Relaxed structures: Ni2AuCu3

In Ni2AuCu3, every Cu atom was replaced by Zn or Ag. Each began in the structure of Ni2AuCu3, and the atoms and the lattice relaxed within its symmetry.

Ni2AuCu3 (P4/mmm), relaxed in r2SCAN (our DFT code):
{"group": "P4/mmm", "cell": {"a": 2.893, "c": 8.656}, "sites": [["Au", "1b", 0, 0, 0.5], ["Cu", "1c", 0.5, 0.5, 0], ["Cu", "2h", 0.5, 0.5, 0.304], ["Ni", "2g", 0, 0, 0.1517]]}

Ni2AuCu3 (P4/mmm), relaxed in optB88-vdW (VASP):
{"group": "P4/mmm", "cell": {"a": 2.945, "c": 8.676}, "sites": [["Au", "1b", 0, 0, 0.5], ["Cu", "1c", 0.5, 0.5, 0], ["Cu", "2h", 0.5, 0.5, 0.3041], ["Ni", "2g", 0, 0, 0.1523]]}

Ni2AuCu3 (P4/mmm), relaxed in OFR2 (VASP):
{"group": "P4/mmm", "cell": {"a": 2.883, "c": 8.619}, "sites": [["Au", "1b", 0, 0, 0.5], ["Cu", "1c", 0.5, 0.5, 0], ["Cu", "2h", 0.5, 0.5, 0.3046], ["Ni", "2g", 0, 0, 0.152]]}

Ni2AuCu3 (P4/mmm), relaxed in HISS (our DFT code):
{"group": "P4/mmm", "cell": {"a": 2.905, "c": 8.717}, "sites": [["Au", "1b", 0, 0, 0.5], ["Cu", "1c", 0.5, 0.5, 0], ["Cu", "2h", 0.5, 0.5, 0.3042], ["Ni", "2g", 0, 0, 0.1513]]}

Ni2AuZn3 (P4/mmm), relaxed in PBEsol (our DFT code):
{"group": "P4/mmm", "cell": {"a": 2.728, "c": 10.324}, "sites": [["Au", "1b", 0, 0, 0.5], ["Ni", "2g", 0, 0, 0.1509], ["Zn", "1c", 0.5, 0.5, 0], ["Zn", "2h", 0.5, 0.5, 0.3023]]}

Ni2AuZn3 (P4/mmm), relaxed in optB88-vdW (VASP):
{"group": "P4/mmm", "cell": {"a": 2.779, "c": 10.493}, "sites": [["Au", "1b", 0, 0, 0.5], ["Ni", "2g", 0, 0, 0.1508], ["Zn", "1c", 0.5, 0.5, 0], ["Zn", "2h", 0.5, 0.5, 0.3008]]}

Ni2AuZn3 (P4/mmm), relaxed in OFR2 (VASP):
{"group": "P4/mmm", "cell": {"a": 2.725, "c": 10.38}, "sites": [["Au", "1b", 0, 0, 0.5], ["Ni", "2g", 0, 0, 0.1508], ["Zn", "1c", 0.5, 0.5, 0], ["Zn", "2h", 0.5, 0.5, 0.3017]]}

Ni2AuZn3 (P4/mmm), relaxed in HSE06 (our DFT code):
{"group": "P4/mmm", "cell": {"a": 2.76, "c": 10.431}, "sites": [["Au", "1b", 0, 0, 0.5], ["Ni", "2g", 0, 0, 0.1501], ["Zn", "1c", 0.5, 0.5, 0], ["Zn", "2h", 0.5, 0.5, 0.3001]]}

Ni2AuZn3 (P4/mmm), relaxed in HISS (our DFT code):
{"group": "P4/mmm", "cell": {"a": 2.773, "c": 10.204}, "sites": [["Au", "1b", 0, 0, 0.5], ["Ni", "2g", 0, 0, 0.1498], ["Zn", "1c", 0.5, 0.5, 0], ["Zn", "2h", 0.5, 0.5, 0.2997]]}

Ni2AuAg3 (P4/mmm), spin-polarized, relaxed in PBEsol (our DFT code):
{"group": "P4/mmm", "cell": {"a": 2.78, "c": 11.309}, "sites": [["Ag", "1c", 0.5, 0.5, 0], ["Ag", "2h", 0.5, 0.5, 0.3117], ["Au", "1b", 0, 0, 0.5], ["Ni", "2g", 0, 0, 0.1554]]}

Ni2AuAg3 (P4/mmm), spin-polarized, relaxed in optB88-vdW (VASP):
{"group": "P4/mmm", "cell": {"a": 2.831, "c": 11.488}, "sites": [["Ag", "1c", 0.5, 0.5, 0], ["Ag", "2h", 0.5, 0.5, 0.3107], ["Au", "1b", 0, 0, 0.5], ["Ni", "2g", 0, 0, 0.1549]]}

Ni2AuAg3 (P4/mmm), spin-polarized, relaxed in OFR2 (VASP):
{"group": "P4/mmm", "cell": {"a": 2.78, "c": 11.371}, "sites": [["Ag", "1c", 0.5, 0.5, 0], ["Ag", "2h", 0.5, 0.5, 0.3111], ["Au", "1b", 0, 0, 0.5], ["Ni", "2g", 0, 0, 0.1551]]}

Ni2AuAg3 (P4/mmm), spin-polarized, relaxed in HSE06 (our DFT code) (doubtful):
{"group": "P4/mmm", "cell": {"a": 2.918, "c": 11.292}, "sites": [["Ag", "1c", 0.5, 0.5, 0], ["Ag", "2h", 0.5, 0.5, 0.3161], ["Au", "1b", 0, 0, 0.5], ["Ni", "2g", 0, 0, 0.1573]]}

Ni2AuAg3 (P4/mmm), spin-polarized, relaxed in HISS (our DFT code) (doubtful):
{"group": "P4/mmm", "cell": {"a": 2.908, "c": 11.391}, "sites": [["Ag", "1c", 0.5, 0.5, 0], ["Ag", "2h", 0.5, 0.5, 0.317], ["Au", "1b", 0, 0, 0.5], ["Ni", "2g", 0, 0, 0.1577]]}

Ni2AuZn3 (P4/mmm), held on the lattice of Ni2AuCu3, relaxed in r2SCAN (our DFT code):
{"group": "P4/mmm", "cell": {"a": 2.893, "c": 8.655}, "sites": [["Au", "1b", 0, 0, 0.5], ["Ni", "2g", 0, 0, 0.1532], ["Zn", "1c", 0.5, 0.5, 0], ["Zn", "2h", 0.5, 0.5, 0.3038]]}

Ni2AuZn3 (P4/mmm), held on the lattice of Ni2AuCu3, relaxed in PBEsol (our DFT code):
{"group": "P4/mmm", "cell": {"a": 2.882, "c": 8.61}, "sites": [["Au", "1b", 0, 0, 0.5], ["Ni", "2g", 0, 0, 0.1535], ["Zn", "1c", 0.5, 0.5, 0], ["Zn", "2h", 0.5, 0.5, 0.3046]]}

Ni2AuZn3 (P4/mmm), held on the lattice of Ni2AuCu3, relaxed in optB88-vdW (VASP):
{"group": "P4/mmm", "cell": {"a": 2.945, "c": 8.677}, "sites": [["Au", "1b", 0, 0, 0.5], ["Ni", "2g", 0, 0, 0.1536], ["Zn", "1c", 0.5, 0.5, 0], ["Zn", "2h", 0.5, 0.5, 0.3038]]}

Ni2AuZn3 (P4/mmm), held on the lattice of Ni2AuCu3, relaxed in OFR2 (VASP):
{"group": "P4/mmm", "cell": {"a": 2.884, "c": 8.617}, "sites": [["Au", "1b", 0, 0, 0.5], ["Ni", "2g", 0, 0, 0.1533], ["Zn", "1c", 0.5, 0.5, 0], ["Zn", "2h", 0.5, 0.5, 0.3043]]}

Ni2AuZn3 (P4/mmm), held on the lattice of Ni2AuCu3, relaxed in HSE06 (our DFT code):
{"group": "P4/mmm", "cell": {"a": 2.914, "c": 8.711}, "sites": [["Au", "1b", 0, 0, 0.5], ["Ni", "2g", 0, 0, 0.1541], ["Zn", "1c", 0.5, 0.5, 0], ["Zn", "2h", 0.5, 0.5, 0.3044]]}

Ni2AuZn3 (P4/mmm), held on the lattice of Ni2AuCu3, relaxed in HISS (our DFT code):
{"group": "P4/mmm", "cell": {"a": 2.906, "c": 8.713}, "sites": [["Au", "1b", 0, 0, 0.5], ["Ni", "2g", 0, 0, 0.1541], ["Zn", "1c", 0.5, 0.5, 0], ["Zn", "2h", 0.5, 0.5, 0.3039]]}
